Crystal record: Lu4CNO2 (I4/mmm)

This crystal was built from Sc4CNO2 (I4/mmm) by replacing Sc by Lu.

The geometry is from r2SCAN (our DFT code, 500 eV cutoff) under symmetry constraints. Values from PBEsol (our DFT code) and the machine-learned potential MACE-MPA-0 follow a separate relaxation.

Computing times, on virtual CPUs of a shared AMD EPYC server
Method | k-points | One run
r2SCAN (our DFT code) | 11×11×11 | 1.7 min on 1 CPU
PBEsol (our DFT code) | 11×11×11 | 63 s on 1 CPU
OFR2 (VASP) | 11×11×11 | not given
r2SCAN+rVV10 (VASP) | 11×11×11 | not given
HSE06 (our DFT code) | 9×9×9 | 42 s on 12 CPUs
MACE-MPA-0 | n/a | under 1 s on 1 CPU
One run is the wall time to compute the 8-atom cell from scratch, at fixed geometry with those k-points, plus any analysis of its bands, orbitals and charges, which differs between methods.

The formation energy's elemental references include diamond-cubic C. The resistivity is only the part that phonons cause in a perfect, ordered crystal, by the Boltzmann equation with harmonic phonons and no thermal expansion. In tests, half of 74 compounds measured 1.1 to 2 times r2SCAN's value, or 1.2 to 2.1 times PBEsol's, in part from their defects. A quarter measured more, carbides often several times as much, and a few about a third less than was computed. Oxides are less sure: in IrO₂, both functionals give only about a quarter of a clean crystal's value. The mean over directions is the inverse of the mean conductivity, and is near a polycrystal's value. The density of states is a broadened average over interpolated bands, and can be 20% or more from the value at the Fermi level itself.

Tetragonal, I4/mmm (No. 139), with a = 4.752 Å, c = 9.443 Å
C 2a (0, 0, 0)
N 2b (0, 0, 1/2)
O 4d (0, 1/2, 1/4)
Lu 4c (0, 1/2, 0), 4e (0, 0, 0.250)

Property | r2SCAN | PBEsol | MACE-MPA-0
Formation energy (eV/atom) | −2.332 | −2.178 | −2.218
Volume per atom (Å³) | 13.33 | 13.05 | 13.56
Resistivity from phonons at 300 K (mean over directions), in μΩ cm | 17.7 | 17.3 | n/a
Bulk modulus (GPa) | n/a | 173 | 153
Density of states at E_F (states/eV per atom) | 0.15 | 0.16 | n/a
Shear modulus (GPa) | n/a | 136 | 107
Debye temperature from elasticity (K) | n/a | 468 | 420

It has no band gap in r2SCAN, and the states at the Fermi level are mainly Lu d. It has none in HSE06 either.

At 0 K, r2SCAN finds no imaginary vibration in a supercell of 512 atoms.